Relaxed structures: Nb4ReMo

In Nb4ReMo, a fraction x of the Re atoms was replaced by Mn. Every composition used one cell of 12 atoms with 2 of these sites, and the atoms and the lattice relaxed.

Nb4ReMo (P2/m), relaxed in r2SCAN (VASP):
{"group": "P2/m", "cell": {"a": 4.552, "b": 4.555, "c": 5.4, "beta": 114.92}, "sites": [["Mo", "1e", 0.5, 0.5, 0], ["Nb", "2m", 0.3392, 0, 0.6781], ["Nb", "2n", 0.1602, 0.5, 0.3209], ["Re", "1a", 0, 0, 0]]}

Nb8MnReMo2 (C2/m), relaxed in PBEsol (VASP):
{"group": "C2/m", "cell": {"a": 8.981, "b": 8.976, "c": 5.328, "beta": 114.91}, "sites": [["Mn", "2a", 0, 0, 0], ["Mo", "4e", 0.25, 0.25, 0], ["Nb", "4i", 0.1679, 0, 0.6798], ["Nb", "4i", 0.1712, 0.5, 0.6775], ["Nb", "8j", 0.0802, 0.248, 0.3201], ["Re", "2b", 0, 0.5, 0]]}

Nb4MnMo (P2/m), relaxed in r2SCAN (VASP):
{"group": "P2/m", "cell": {"a": 4.485, "b": 4.484, "c": 5.373, "beta": 114.65}, "sites": [["Mn", "1a", 0, 0, 0], ["Mo", "1e", 0.5, 0.5, 0], ["Nb", "2m", 0.3418, 0, 0.6839], ["Nb", "2n", 0.158, 0.5, 0.3156]]}

Nb4MnMo (P2/m), relaxed in PBEsol (VASP):
{"group": "P2/m", "cell": {"a": 4.454, "b": 4.453, "c": 5.307, "beta": 114.78}, "sites": [["Mn", "1a", 0, 0, 0], ["Mo", "1e", 0.5, 0.5, 0], ["Nb", "2m", 0.3406, 0, 0.6809], ["Nb", "2n", 0.1585, 0.5, 0.3174]]}
